BeCuSeTe (Cc)

This crystal was derived from Be2SeTe (I-42d) by replacing 50% of the Be by Cu in an ordered pattern.

VASP relaxed the cell in r2SCAN, with PBE PAW potentials (Be, Cu, Se, Te), a 500 eV cutoff, Gaussian smearing of 0.1 eV. A copy was also relaxed with PBEsol (VASP) and the machine-learned potential PET-MAD-S 1.6.

Computing times, on virtual CPUs of a shared Intel Xeon server
Method | k-points | One run
r2SCAN (VASP) | 9×9×9 | not given
PBEsol (VASP) | 9×9×9 | not given
MGGAC (VASP) | 9×9×9 | not given
rSCAN (GPAW) | 9×9×9 | 14 min on 8 CPUs
HSE06 (VASP) | 8×8×8 | not given
PET-MAD-S 1.6 | n/a | under 1 s on 1 CPU
PBEsol+DMFT (w2dynamics) | 6×6×6 | not given
One run is the wall time to compute the 8-atom cell from scratch, at fixed geometry with those k-points, plus any analysis of its bands, orbitals and charges, which differs between methods. HSE06 (VASP) takes its exact exchange from every second k-point along each axis. DMFT's k-points and times are for primitive cells, which can have fewer atoms, and one run covers its bands and all the iterations of its loop.

Optical values are for the mean permittivity over polarisations, from direct transitions, broadened by 0.1 eV or more, and lack excitons, local fields and phonons. They have a k-mesh of their own (14×14×14), which can leave them a few per cent off. Free electrons have Gaussian fillings of 0.2 eV here, and an assumed damping of 0.1 eV. In tests on known metals, the reflectance of orange or red light was typically 5 points off, but up to 30 in coloured ones such as copper and gold.

Property | Method and value
Formation energy (eV/atom) | r2SCAN gives −0.357, PBEsol gives −0.259, PET-MAD-S 1.6 gives −0.370
Volume per atom (Å³) | r2SCAN gives 21.15, PBEsol gives 20.62, PET-MAD-S 1.6 gives 21.17
Reflectance at 589 nm (%) | r2SCAN gives 7.8, PBEsol gives 7.9
Refractive index at 589 nm | r2SCAN gives 1.33, PBEsol gives 1.49

It has no band gap in r2SCAN, and the states at the Fermi level are mainly Cu d and Te p. It has none in HSE06 either. Dynamical mean-field theory (PBEsol+DMFT in w2dynamics; U = 9.4 eV and J = 0.98 eV on Cu d; a static U of 3 eV on Se p and 2 eV on Te p) describes the paramagnet at 600 K. Such results depend on U and J, and some true Mott insulators stay metals. The paramagnet is a Fermi liquid. It has a mass enhancement of 1.0 and no large unscreened d moment.

At 0 K, PET-MAD-S 1.6 finds no imaginary vibration in a supercell of 64 atoms. Its r2SCAN energy of mixing from Be2SeTe and Cu2SeTe in the I-42d structure is +46 meV/atom.

The crystal is monoclinic (Cc). Its primitive cell in JSON:
{"lattice_angstrom": [[-2.7163, 2.7163, 5.3675], [2.8596, -2.8596, 5.5131], [2.718, 2.8614, -5.4403]], "species": ["Be", "Be", "Cu", "Cu", "Se", "Se", "Te", "Te"], "fractional": [[0.5959, 0.6232, 0.469], [0.8769, 0.4042, 0.031], [0.3808, 0.8466, 0.977], [0.1538, 0.1196, 0.523], [0.2453, 0.7302, 0.4771], [0.5182, 0.503, 0.0229], [0.7452, 0.2673, 0.5114], [0.9838, 0.0059, 0.9886]]}